Orthorhombic La2Mn3Al9 from first principles

The starting structure is that of Pr2Ir3Al9 (Cmcm), with Ir replaced by Mn, and Pr replaced by La.

VASP relaxed the atoms and the lattice in PBE, with PBE PAW potentials (Al, Mn_pv, La), a 520 eV cutoff, Gaussian smearing of 0.1 eV and 4×4×3 k-points along the computed cell's own vectors. The spins are collinear and spin–orbit coupling is left out, so no moment has an orbital part. An atom's moment is the part within a sphere round it, so the atoms' moments needn't add up to the cell's. In a test, such moments on V to Ni lay typically 0.2 to 0.4 μB from measured ordered moments. In a test, a search of spin orders like the one below ended with antiparallel spins for three in four known antiferromagnets, and with parallel ones for seven in eight ferromagnets.

Computing times, on virtual CPUs of a shared server
Method | k-points | Work | Runs | Total CPU time
PBE (VASP) | 4×4×3 | 1 cell of 28 atoms, relaxed | 6 | 6.2 h
A total includes any relaxation, mostly from another method's geometry, and further runs for band edges, spin states, other properties or references, whose cells and meshes can differ.

The PBE formation energy is against the pure elements, each relaxed by the same method, and has no fitted corrections. In a test on known compounds, such values lay typically 0.05 eV per atom from measured enthalpies, and over 0.18 in one case of ten. It doesn't show whether the crystal is stable against other compounds.

Net spin moment of the 28-atom cell: PBE gives 14.82 μB
Formation energy: PBE gives −0.304 eV/atom
Volume: PBE gives 18.09 Å³ per atom

In PBE the state given has parallel spins, and no gap or one of under 0.1 eV. Its spins started with sizes of 4 μB on Mn. The crystal was first relaxed from a start with parallel spins, and two other patterns of signs were then tried at that geometry. The first state is the one given. The nearest other had antiparallel spins that cancel, and lay 43 meV per atom of Mn above it. An order that wasn't tried may lie lower. The relaxation kept the symmetry of the atoms and their starting spins. Any distortions of under 0.02 Å were then averaged out.

The crystal is orthorhombic (Cmcm). Its 28-atom cell in fractional coordinates:
a, b, c = 7.679, 7.679, 9.838 Å; α, β, γ = 90°, 90°, 60.84°
Al 0.8669 0.1331 0.25
Al 0.1331 0.8669 0.75
Al 0.664 0.011 0.0742
Al 0.336 0.989 0.9258
Al 0.336 0.989 0.5742
Al 0.989 0.336 0.4258
Al 0.664 0.011 0.4258
Al 0.011 0.664 0.5742
Al 0.011 0.664 0.9258
Al 0.989 0.336 0.0742
Al 0.6584 0.3416 0.5498
Al 0.3416 0.6584 0.4502
Al 0.3416 0.6584 0.0498
Al 0.6584 0.3416 0.9502
Al 0.4526 0.3388 0.25
Al 0.5474 0.6612 0.75
Al 0.6612 0.5474 0.25
Al 0.3388 0.4526 0.75
Mn 0.6736 0.6736 0
Mn 0.3264 0.3264 0
Mn 0.3264 0.3264 0.5
Mn 0.6736 0.6736 0.5
Mn 0 0 0
Mn 0 0 0.5
La 0.3291 0.995 0.25
La 0.6709 0.005 0.75
La 0.005 0.6709 0.25
La 0.995 0.3291 0.75

Spin moments in μB, in the same order of atoms:
PBE: −0.03 −0.03 −0.04 −0.04 −0.04 −0.04 −0.04 −0.04 −0.04 −0.04 −0.03 −0.03 −0.03 −0.03 −0.03 −0.03 −0.03 −0.03 2.63 2.63 2.63 2.63 2.64 2.64 −0.09 −0.09 −0.09 −0.09